Relaxed structures: Cu3SbSe4

In Cu3SbSe4, a fraction x of the Se atoms was replaced by Te. Every composition used one cell of 8 atoms with 4 of these sites, and the atoms and the lattice relaxed.

Cu3SbSe4 (I-42m), relaxed in PBEsol (VASP):
{"group": "I-42m", "cell": {"a": 5.632, "c": 11.196}, "sites": [["Cu", "2a", 0, 0, 0], ["Cu", "4d", 0, 0.5, 0.25], ["Sb", "2b", 0, 0, 0.5], ["Se", "8i", 0.2307, 0.2307, 0.8649]]}

Cu3SbTe4 (I-42m), relaxed in PBEsol (VASP):
{"group": "I-42m", "cell": {"a": 6.031, "c": 11.971}, "sites": [["Cu", "2a", 0, 0, 0], ["Cu", "4d", 0, 0.5, 0.25], ["Sb", "2b", 0, 0, 0.5], ["Te", "8i", 0.2272, 0.2272, 0.863]]}
